Relaxed structures: RbMnF3

In RbMnF3, every Mn atom was replaced by Mg, Zn or Cd. Each began in the structure of RbMnF3, and the atoms and the lattice relaxed within its symmetry.

RbMnF3 (Pm-3m), spin-polarized, relaxed in LDA+U (SIESTA):
{"group": "Pm-3m", "cell": {"a": 4.153}, "sites": [["F", "3c", 0, 0.5, 0.5], ["Mn", "1b", 0.5, 0.5, 0.5], ["Rb", "1a", 0, 0, 0]]}

RbCdF3 (Pm-3m), relaxed in PBEsol (our DFT code):
{"group": "Pm-3m", "cell": {"a": 4.411}, "sites": [["Cd", "1b", 0.5, 0.5, 0.5], ["F", "3c", 0, 0.5, 0.5], ["Rb", "1a", 0, 0, 0]]}

RbCdF3 (Pm-3m), held on the lattice of RbMnF3, relaxed in PBEsol (our DFT code):
{"group": "Pm-3m", "cell": {"a": 4.207}, "sites": [["Cd", "1b", 0.5, 0.5, 0.5], ["F", "3c", 0, 0.5, 0.5], ["Rb", "1a", 0, 0, 0]]}
